Relaxed structures: CaCoAuAl9

In CaCoAuAl9, one Al atom in 18 (10-fold site) was replaced by Si or Ga. All runs used one cell of 24 atoms, in which the atoms and the lattice relaxed.

Si substituting for Al (10-fold site) in CaCoAuAl9 (P-6m2), 1 in 18, relaxed in PBEsol (VASP):
{"group": "Amm2", "cell": {"a": 7.7, "b": 8.045, "c": 13.911}, "sites": [["Al", "2a", 0, 0, 0.1957], ["Al", "2a", 0, 0, 0.7876], ["Al", "2b", 0.5, 0, 0.1953], ["Al", "4c", 0.2489, 0, 0.5083], ["Al", "4d", 0, 0.1798, 0.608], ["Al", "4d", 0, 0.2065, 0.4034], ["Al", "4e", 0.5, 0.184, 0.6041], ["Al", "4e", 0.5, 0.2064, 0.4015], ["Al", "8f", 0.2516, 0.2403, 0.7471], ["Au", "4c", 0.2497, 0, 0.3343], ["Ca", "4c", 0.2513, 0, 0.9982], ["Co", "4c", 0.2561, 0, 0.6688], ["Si", "2b", 0.5, 0, 0.7795]]}

Ga substituting for Al (10-fold site) in CaCoAuAl9 (P-6m2), 1 in 18, relaxed in PBEsol (VASP):
{"group": "Amm2", "cell": {"a": 7.747, "b": 8.03, "c": 13.931}, "sites": [["Al", "2a", 0, 0, 0.804], ["Al", "2b", 0.5, 0, 0.2143], ["Al", "2b", 0.5, 0, 0.8043], ["Al", "4c", 0.2514, 0, 0.4933], ["Al", "4d", 0, 0.1796, 0.3937], ["Al", "4d", 0, 0.2032, 0.5974], ["Al", "4e", 0.5, 0.1799, 0.3932], ["Al", "4e", 0.5, 0.2061, 0.5983], ["Al", "8f", 0.2483, 0.2389, 0.2537], ["Au", "4c", 0.2501, 0, 0.6671], ["Ca", "4c", 0.25, 0, 0.0008], ["Co", "4c", 0.2499, 0, 0.334], ["Ga", "2a", 0, 0, 0.2073]]}
